Orthorhombic BiSbO2Te2 from first principles

BiSbO2Te2 was built from BiTaO2Se2 (Cmmm; itself made from NbO2 by substitution) by replacing Ta by Sb, then replacing Se by Te.

The DFT code relaxed the cell in PBE, with the DFT code's soft PAW datasets, plane waves to 420 eV, Gaussian smearing of 0.1 eV.

Computing times, on virtual CPUs of a shared Intel Xeon (Granite Rapids) server
Method | k-points | One run
PBE | 6×6×12 | 2.1 min on 1 CPU
r2SCAN | 6×6×12 | 96 s on 1 CPU
One run is the wall time to compute the 6-atom cell from scratch, at fixed geometry with those k-points, plus any analysis of its bands, orbitals and charges, which differs between methods.

A machine-learned potential finds that this structure, once disturbed, distorts and gains at least 50 meV per atom. The density of states is a broadened average over interpolated bands, and can be 20% or more from the value at the Fermi level itself.

Property | PBE
Formation energy (eV/atom) | −0.478
Volume per atom (Å³) | 24.55
Density of states at E_F (states/eV per atom) | 0.36

It has no band gap in PBE. The machine-learned potential MACE-MPA-0 has no result, as it relaxes the crystal to another structure.

The crystal is orthorhombic (Cmmm). Its primitive cell in POSCAR format:
BiSbO2Te2
1.0
6.0118 -3.6722 0
6.0118 3.6722 0
0 0 3.3357
O Te Sb Bi
2 2 1 1
Direct
0.3134 0.6866 0
0.6866 0.3134 0
0.7532 0.7532 0.5
0.2468 0.2468 0.5
0.5 0.5 0.5
0 0 0